Relaxed structures: InGaS2

In InGaS2, a fraction x of the In atoms was replaced by Ag. Every composition used one cell of 16 atoms with 4 of these sites, and the atoms and the lattice relaxed.

InGaS2 (I4/mcm), relaxed in r2SCAN (VASP):
{"group": "I4/mcm", "cell": {"a": 7.882, "c": 5.9}, "sites": [["Ga", "4b", 0, 0.5, 0.25], ["In", "4c", 0, 0, 0], ["S", "8h", 0.1564, 0.3436, 0]]}

In3AgGa4S8 (P4/m), relaxed in PBEsol (VASP):
{"group": "P4/m", "cell": {"a": 7.648, "c": 5.92}, "sites": [["Ag", "1b", 0, 0, 0.5], ["Ga", "4i", 0, 0.5, 0.2519], ["In", "1a", 0, 0, 0], ["In", "1c", 0.5, 0.5, 0], ["In", "1d", 0.5, 0.5, 0.5], ["S", "4j", 0.1685, 0.6502, 0], ["S", "4k", 0.1452, 0.3206, 0.5]]}

InAgGa2S4 (I4/m), relaxed in r2SCAN (VASP):
{"group": "I4/m", "cell": {"a": 7.695, "c": 6.004}, "sites": [["Ag", "2b", 0, 0, 0.5], ["Ga", "4d", 0, 0.5, 0.25], ["In", "2a", 0, 0, 0], ["S", "8h", 0.1364, 0.6792, 0.5]]}

InAgGa2S4 (I4/m), relaxed in PBEsol (VASP):
{"group": "I4/m", "cell": {"a": 7.566, "c": 5.94}, "sites": [["Ag", "2b", 0, 0, 0.5], ["Ga", "4d", 0, 0.5, 0.25], ["In", "2a", 0, 0, 0], ["S", "8h", 0.1401, 0.6834, 0.5]]}

InAg3Ga4S8 (P4/m), unstable to distortion according to a learned potential, relaxed in PBEsol (VASP):
{"group": "P4/m", "cell": {"a": 7.341, "c": 5.99}, "sites": [["Ag", "1a", 0, 0, 0], ["Ag", "1c", 0.5, 0.5, 0], ["Ag", "1d", 0.5, 0.5, 0.5], ["Ga", "4i", 0, 0.5, 0.2497], ["In", "1b", 0, 0, 0.5], ["S", "4j", 0.166, 0.6717, 0], ["S", "4k", 0.1821, 0.352, 0.5]]}

AgGaS2 (I4/mcm), relaxed in r2SCAN (VASP):
{"group": "I4/mcm", "cell": {"a": 7.258, "c": 6.11}, "sites": [["Ag", "4c", 0, 0, 0], ["Ga", "4b", 0, 0.5, 0.25], ["S", "8h", 0.1671, 0.3329, 0.5]]}

AgGaS2 (I4/mcm), relaxed in PBEsol (VASP):
{"group": "I4/mcm", "cell": {"a": 7.131, "c": 6.061}, "sites": [["Ag", "4c", 0, 0, 0], ["Ga", "4b", 0, 0.5, 0.25], ["S", "8h", 0.1711, 0.3289, 0.5]]}
